Relaxed structures: Co2FeSi

In Co2FeSi, one Co atom in 16 was replaced by Na or Zr. All runs used one cell of 32 atoms, in which the atoms and the lattice relaxed.

Na substituting for Co in Co2FeSi (Fm-3m), 1 in 16, spin-polarized, relaxed in r2SCAN:
{"group": "F-43m", "cell": {"a": 11.274}, "sites": [["Co", "4b", 0, 0, 0.5], ["Co", "4c", 0.25, 0.25, 0.25], ["Co", "4d", 0.25, 0.25, 0.75], ["Co", "24f", 0, 0, 0.251], ["Co", "24g", 0.0003, 0.25, 0.25], ["Fe", "16e", 0.1242, 0.1242, 0.6242], ["Fe", "16e", 0.1273, 0.1273, 0.1273], ["Na", "4a", 0, 0, 0], ["Si", "16e", 0.1245, 0.1245, 0.3755], ["Si", "16e", 0.1306, 0.1306, 0.8694]]}

Na substituting for Co in Co2FeSi (Fm-3m), 1 in 16, spin-polarized, relaxed in PBEsol:
{"group": "F-43m", "cell": {"a": 11.168}, "sites": [["Co", "4b", 0, 0, 0.5], ["Co", "4c", 0.25, 0.25, 0.25], ["Co", "4d", 0.25, 0.25, 0.75], ["Co", "24f", 0, 0, 0.2509], ["Co", "24g", 0.0001, 0.25, 0.75], ["Fe", "16e", 0.1236, 0.1236, 0.6236], ["Fe", "16e", 0.1278, 0.1278, 0.1278], ["Na", "4a", 0, 0, 0], ["Si", "16e", 0.1243, 0.1243, 0.3757], ["Si", "16e", 0.1309, 0.1309, 0.8691]]}

Na substituting for Co in Co2FeSi (Fm-3m), 1 in 16, spin-polarized, relaxed in HSE06:
{"group": "F-43m", "cell": {"a": 11.306}, "sites": [["Co", "4b", 0, 0, 0.5], ["Co", "4c", 0.25, 0.25, 0.25], ["Co", "4d", 0.25, 0.25, 0.75], ["Co", "24f", 0, 0, 0.2513], ["Co", "24g", 0, 0.25, 0.75], ["Fe", "16e", 0.124, 0.124, 0.624], ["Fe", "16e", 0.1271, 0.1271, 0.1271], ["Na", "4a", 0, 0, 0], ["Si", "16e", 0.1247, 0.1247, 0.3753], ["Si", "16e", 0.131, 0.131, 0.869]]}

Zr substituting for Co in Co2FeSi (Fm-3m), 1 in 16, spin-polarized, relaxed in r2SCAN:
{"group": "F-43m", "cell": {"a": 11.318}, "sites": [["Co", "4b", 0, 0, 0.5], ["Co", "4c", 0.25, 0.25, 0.25], ["Co", "4d", 0.25, 0.25, 0.75], ["Co", "24f", 0, 0, 0.2536], ["Co", "24g", 0, 0.25, 0.25], ["Fe", "16e", 0.1237, 0.1237, 0.6237], ["Fe", "16e", 0.1292, 0.1292, 0.1292], ["Si", "16e", 0.125, 0.125, 0.375], ["Si", "16e", 0.1329, 0.1329, 0.8671], ["Zr", "4a", 0, 0, 0]]}

Zr substituting for Co in Co2FeSi (Fm-3m), 1 in 16, spin-polarized, relaxed in PBEsol:
{"group": "F-43m", "cell": {"a": 11.218}, "sites": [["Co", "4b", 0, 0, 0.5], ["Co", "4c", 0.25, 0.25, 0.25], ["Co", "4d", 0.25, 0.25, 0.75], ["Co", "24f", 0, 0, 0.2529], ["Co", "24g", 0.0011, 0.25, 0.25], ["Fe", "16e", 0.1239, 0.1239, 0.6239], ["Fe", "16e", 0.129, 0.129, 0.129], ["Si", "16e", 0.1246, 0.1246, 0.3754], ["Si", "16e", 0.1337, 0.1337, 0.8663], ["Zr", "4a", 0, 0, 0]]}

Zr substituting for Co in Co2FeSi (Fm-3m), 1 in 16, spin-polarized, relaxed in HSE06:
{"group": "F-43m", "cell": {"a": 11.359}, "sites": [["Co", "4b", 0, 0, 0.5], ["Co", "4c", 0.25, 0.25, 0.25], ["Co", "4d", 0.25, 0.25, 0.75], ["Co", "24f", 0, 0, 0.254], ["Co", "24g", 0.0003, 0.25, 0.75], ["Fe", "16e", 0.1236, 0.1236, 0.6236], ["Fe", "16e", 0.1293, 0.1293, 0.1293], ["Si", "16e", 0.1249, 0.1249, 0.3751], ["Si", "16e", 0.1333, 0.1333, 0.8667], ["Zr", "4a", 0, 0, 0]]}
